Relaxed structures: SnZnSi2O6

Biaxial strain was applied to SnZnSi2O6 in the (100) plane. Positive strain is tensile. Indices refer to the conventional cell of the ordered crystal (C2/c). The atoms and the rest of the lattice relaxed, so that the only stress is the imposed one.

SnZnSi2O6 (C2/c), +0.75% biaxial strain in the (100) plane, relaxed in r2SCAN (VASP):
{"group": "C2/c", "cell": {"a": 10.803, "b": 9.683, "c": 5.481, "beta": 110.43}, "sites": [["O", "8f", 0.0898, 0.3191, 0.1166], ["O", "8f", 0.1441, 0.1905, 0.6686], ["O", "8f", 0.226, 0.4927, 0.9588], ["Si", "8f", 0.2274, 0.4069, 0.2184], ["Sn", "4e", 0, 0.1506, 0.25], ["Zn", "4e", 0, 0.2839, 0.75]]}

SnZnSi2O6 (C2/c), +0.75% biaxial strain in the (100) plane, relaxed in PBEsol (VASP):
{"group": "C2/c", "cell": {"a": 10.835, "b": 9.697, "c": 5.507, "beta": 110.73}, "sites": [["O", "8f", 0.0894, 0.3201, 0.1149], ["O", "8f", 0.143, 0.1913, 0.667], ["O", "8f", 0.2286, 0.4928, 0.9598], ["Si", "8f", 0.2283, 0.4069, 0.218], ["Sn", "4e", 0, 0.1505, 0.25], ["Zn", "4e", 0, 0.2827, 0.75]]}

SnZnSi2O6 (C2/c), +1.5% biaxial strain in the (100) plane, relaxed in r2SCAN (VASP):
{"group": "C2/c", "cell": {"a": 10.767, "b": 9.755, "c": 5.522, "beta": 110.75}, "sites": [["O", "8f", 0.0887, 0.3194, 0.1145], ["O", "8f", 0.1442, 0.1876, 0.6705], ["O", "8f", 0.2238, 0.4934, 0.9573], ["Si", "8f", 0.226, 0.4084, 0.2164], ["Sn", "4e", 0, 0.1521, 0.25], ["Zn", "4e", 0, 0.2806, 0.75]]}

SnZnSi2O6 (C2/c), +1.5% biaxial strain in the (100) plane, relaxed in PBEsol (VASP):
{"group": "C2/c", "cell": {"a": 10.803, "b": 9.769, "c": 5.548, "beta": 111.05}, "sites": [["O", "8f", 0.0883, 0.3203, 0.1127], ["O", "8f", 0.143, 0.188, 0.6692], ["O", "8f", 0.2261, 0.4936, 0.9582], ["Si", "8f", 0.2268, 0.4084, 0.2159], ["Sn", "4e", 0, 0.1521, 0.25], ["Zn", "4e", 0, 0.2793, 0.75]]}

SnZnSi2O6 (C2/c), +2.25% biaxial strain in the (100) plane, relaxed in r2SCAN (VASP):
{"group": "C2/c", "cell": {"a": 10.724, "b": 9.827, "c": 5.563, "beta": 111.01}, "sites": [["O", "8f", 0.0876, 0.321, 0.1124], ["O", "8f", 0.1441, 0.1856, 0.6727], ["O", "8f", 0.2232, 0.4937, 0.9556], ["Si", "8f", 0.2255, 0.4098, 0.2144], ["Sn", "4e", 0, 0.1548, 0.25], ["Zn", "4e", 0, 0.2795, 0.75]]}

SnZnSi2O6 (C2/c), +2.25% biaxial strain in the (100) plane, relaxed in PBEsol (VASP):
{"group": "C2/c", "cell": {"a": 10.768, "b": 9.842, "c": 5.589, "beta": 111.37}, "sites": [["O", "8f", 0.0872, 0.3209, 0.1104], ["O", "8f", 0.143, 0.1851, 0.6713], ["O", "8f", 0.2241, 0.4944, 0.9566], ["Si", "8f", 0.2256, 0.41, 0.2139], ["Sn", "4e", 0, 0.1541, 0.25], ["Zn", "4e", 0, 0.2764, 0.75]]}

SnZnSi2O6 (C2/c), +2.25% biaxial strain in the (100) plane, other dimensions held, relaxed in r2SCAN (VASP):
{"group": "C2/c", "cell": {"a": 10.861, "b": 9.827, "c": 5.563, "beta": 110.52}, "sites": [["O", "8f", 0.0897, 0.3208, 0.1125], ["O", "8f", 0.1442, 0.1854, 0.674], ["O", "8f", 0.2241, 0.4948, 0.9572], ["Si", "8f", 0.2264, 0.4093, 0.2147], ["Sn", "4e", 0, 0.1563, 0.25], ["Zn", "4e", 0, 0.2785, 0.75]]}

SnZnSi2O6 (C2/c), +2.25% biaxial strain in the (100) plane, other dimensions held, relaxed in PBEsol (VASP):
{"group": "C2/c", "cell": {"a": 10.903, "b": 9.842, "c": 5.589, "beta": 110.88}, "sites": [["O", "8f", 0.0895, 0.3207, 0.1104], ["O", "8f", 0.1428, 0.1848, 0.6724], ["O", "8f", 0.2251, 0.4955, 0.9582], ["Si", "8f", 0.2267, 0.4094, 0.2142], ["Sn", "4e", 0, 0.1558, 0.25], ["Zn", "4e", 0, 0.2756, 0.75]]}
